Relaxed structures: Cs2CuNbSe4

Films of Cs2CuNbSe4 with (100) faces were cut to different thicknesses. Each has the bulk's composition, and bare surfaces. The in-plane lattice was held at the bulk's, and all atoms relaxed.

The (100) surface of Cs2CuNbSe4 (Fddd), 7.1 Å film, relaxed in PBEsol:
40
Lattice="14.5115 -0.0023 0 -7.1982 12.5362 0 0 0 18.7384" pbc="T T F"
Se 7.888 1.903 6.319
Se 2.457 6.172 6.324
Se 4.856 6.362 6.324
Se -0.574 10.631 6.319
Cs 4.086 2.974 6.42
Cs 3.227 9.56 6.42
Nb 0 0 6.614
Cu -3.599 6.268 6.788
Nb 7.256 -0.001 7.593
Se 0.522 1.864 7.902
Cs 11.112 2.017 7.857
Se -1.701 5.714 7.91
Se 9.014 6.82 7.91
Cs -3.799 10.517 7.857
Se 6.791 10.67 7.902
Cu 3.657 6.267 8.401
Se 5.397 0.671 9.033
Se 1.916 11.863 9.033
Cu 0 0 9.369
Cs 6.962 3.997 9.369
Nb -3.599 6.268 9.369
Cs 0.352 8.537 9.369
Se 3.3 4.323 9.705
Se 4.013 8.211 9.705
Cu 7.256 -0.001 10.337
Se 12.638 0.487 10.836
Se 10.434 4.347 10.828
Se -3.121 8.187 10.828
Se -5.325 12.047 10.836
Cs -0.03 3.954 10.881
Cs 7.344 8.58 10.881
Nb 3.657 6.267 11.146
Cu -3.599 6.268 11.95
Nb 0 0 12.124
Cs 4.629 2.029 12.318
Cs 2.685 10.505 12.318
Se 7.942 0.987 12.415
Se 5.62 5.853 12.42
Se 1.694 6.681 12.42
Se -0.629 11.547 12.415
